Relaxed structures: BiNbO4

In BiNbO4, every Nb atom was replaced by V, Sb or Ta. Each began in the structure of BiNbO4, and the atoms and the lattice relaxed within its symmetry.

BiVO4 (Cmmm), held on the lattice of BiNbO4, relaxed in r2SCAN (VASP):
{"group": "Cmmm", "cell": {"a": 7.18, "b": 7.29, "c": 3.242}, "sites": [["Bi", "2a", 0, 0, 0], ["O", "4h", 0.2429, 0, 0.5], ["O", "4i", 0, 0.3328, 0], ["V", "2c", 0, 0.5, 0.5]]}
